Relaxed structures: AgP2

Biaxial strain was applied to AgP2 in the (001) plane. Positive strain is tensile. The atoms and the rest of the lattice relaxed, so that the only stress is the imposed one.

AgP2 (P21/c), -2% biaxial strain in the (001) plane, relaxed in PBEsol (VASP):
{"group": "P2_1/c", "cell": {"a": 6.017, "b": 4.92, "c": 7.868, "beta": 112.26}, "sites": [["Ag", "4e", 0.1407, 0.5488, 0.3994], ["P", "4e", 0.2703, 0.2367, 0.7], ["P", "4e", 0.4092, 0.5978, 0.0843]]}

AgP2 (P21/c), -1% biaxial strain in the (001) plane, relaxed in PBEsol (VASP):
{"group": "P2_1/c", "cell": {"a": 6.078, "b": 4.97, "c": 7.812, "beta": 112.93}, "sites": [["Ag", "4e", 0.1407, 0.5472, 0.3997], ["P", "4e", 0.271, 0.2347, 0.6987], ["P", "4e", 0.4089, 0.5979, 0.0832]]}

AgP2 (P21/c), +1% biaxial strain in the (001) plane, relaxed in PBEsol (VASP):
{"group": "P2_1/c", "cell": {"a": 6.201, "b": 5.07, "c": 7.71, "beta": 114.27}, "sites": [["Ag", "4e", 0.1413, 0.5442, 0.4005], ["P", "4e", 0.2727, 0.2305, 0.6963], ["P", "4e", 0.4082, 0.5976, 0.0807]]}

AgP2 (P21/c), +2% biaxial strain in the (001) plane, relaxed in PBEsol (VASP):
{"group": "P2_1/c", "cell": {"a": 6.263, "b": 5.121, "c": 7.665, "beta": 114.96}, "sites": [["Ag", "4e", 0.1422, 0.5422, 0.4013], ["P", "4e", 0.2735, 0.2281, 0.695], ["P", "4e", 0.408, 0.5977, 0.0795]]}

AgP2 (P21/c), +2% biaxial strain in the (001) plane, other dimensions held, relaxed in PBEsol (VASP):
{"group": "P2_1/c", "cell": {"a": 6.263, "b": 5.121, "c": 7.784, "beta": 114.01}, "sites": [["Ag", "4e", 0.147, 0.5428, 0.4067], ["P", "4e", 0.2734, 0.2285, 0.6982], ["P", "4e", 0.4102, 0.5967, 0.0823]]}
